Relaxed structures: Rb2LaYTe4

In Rb2LaYTe4, every Y atom was replaced by In or Lu. Each began in the structure of Rb2LaYTe4, and the atoms and the lattice relaxed within its symmetry.

Rb2LaYTe4 (P2/m), relaxed in PBEsol (VASP):
{"group": "P2/m", "cell": {"a": 7.896, "b": 4.558, "c": 8.807, "beta": 107.37}, "sites": [["La", "1f", 0, 0.5, 0.5], ["Rb", "1a", 0, 0, 0], ["Rb", "1e", 0.5, 0.5, 0], ["Te", "2m", 0.2461, 0, 0.7067], ["Te", "2n", 0.2758, 0.5, 0.2977], ["Y", "1g", 0.5, 0, 0.5]]}

Rb2LaYTe4 (P2/m), relaxed in MS1 (VASP):
{"group": "P2/m", "cell": {"a": 8.067, "b": 4.658, "c": 8.979, "beta": 107.43}, "sites": [["La", "1f", 0, 0.5, 0.5], ["Rb", "1a", 0, 0, 0], ["Rb", "1e", 0.5, 0.5, 0], ["Te", "2m", 0.2443, 0, 0.7035], ["Te", "2n", 0.2763, 0.5, 0.3006], ["Y", "1g", 0.5, 0, 0.5]]}

Rb2LaYTe4 (P2/m), relaxed in vdW-DF-cx (SIESTA):
{"group": "P2/m", "cell": {"a": 7.909, "b": 4.56, "c": 8.816, "beta": 107.35}, "sites": [["La", "1f", 0, 0.5, 0.5], ["Rb", "1a", 0, 0, 0], ["Rb", "1e", 0.5, 0.5, 0], ["Te", "2m", 0.2479, 0, 0.7085], ["Te", "2n", 0.2765, 0.5, 0.2965], ["Y", "1g", 0.5, 0, 0.5]]}

Rb2LaInTe4 (P2/m), relaxed in PBEsol (VASP):
{"group": "P2/m", "cell": {"a": 7.921, "b": 4.485, "c": 8.876, "beta": 107.51}, "sites": [["In", "1g", 0.5, 0, 0.5], ["La", "1f", 0, 0.5, 0.5], ["Rb", "1a", 0, 0, 0], ["Rb", "1e", 0.5, 0.5, 0], ["Te", "2m", 0.2444, 0, 0.7089], ["Te", "2n", 0.2876, 0.5, 0.3062]]}

Rb2LaInTe4 (P2/m), relaxed in MS1 (VASP):
{"group": "P2/m", "cell": {"a": 8.074, "b": 4.561, "c": 9.034, "beta": 107.48}, "sites": [["In", "1g", 0.5, 0, 0.5], ["La", "1f", 0, 0.5, 0.5], ["Rb", "1a", 0, 0, 0], ["Rb", "1e", 0.5, 0.5, 0], ["Te", "2m", 0.2435, 0, 0.7057], ["Te", "2n", 0.29, 0.5, 0.3101]]}

Rb2LaInTe4 (P2/m), relaxed in vdW-DF-cx (SIESTA):
{"group": "P2/m", "cell": {"a": 7.93, "b": 4.518, "c": 8.882, "beta": 107.6}, "sites": [["In", "1g", 0.5, 0, 0.5], ["La", "1f", 0, 0.5, 0.5], ["Rb", "1a", 0, 0, 0], ["Rb", "1e", 0.5, 0.5, 0], ["Te", "2m", 0.2446, 0, 0.7108], ["Te", "2n", 0.2848, 0.5, 0.3026]]}

Rb2LaLuTe4 (P2/m), relaxed in PBEsol (VASP):
{"group": "P2/m", "cell": {"a": 7.844, "b": 4.523, "c": 8.801, "beta": 107.23}, "sites": [["La", "1f", 0, 0.5, 0.5], ["Lu", "1g", 0.5, 0, 0.5], ["Rb", "1a", 0, 0, 0], ["Rb", "1e", 0.5, 0.5, 0], ["Te", "2m", 0.2499, 0, 0.7057], ["Te", "2n", 0.2805, 0.5, 0.3005]]}

Rb2LaLuTe4 (P2/m), relaxed in MS1 (VASP):
{"group": "P2/m", "cell": {"a": 7.992, "b": 4.608, "c": 8.963, "beta": 107.28}, "sites": [["La", "1f", 0, 0.5, 0.5], ["Lu", "1g", 0.5, 0, 0.5], ["Rb", "1a", 0, 0, 0], ["Rb", "1e", 0.5, 0.5, 0], ["Te", "2m", 0.2495, 0, 0.702], ["Te", "2n", 0.2824, 0.5, 0.3045]]}

Rb2LaLuTe4 (P2/m), relaxed in vdW-DF-cx (SIESTA):
{"group": "P2/m", "cell": {"a": 7.856, "b": 4.532, "c": 8.816, "beta": 107.26}, "sites": [["La", "1f", 0, 0.5, 0.5], ["Lu", "1g", 0.5, 0, 0.5], ["Rb", "1a", 0, 0, 0], ["Rb", "1e", 0.5, 0.5, 0], ["Te", "2m", 0.2511, 0, 0.7079], ["Te", "2n", 0.2804, 0.5, 0.2989]]}
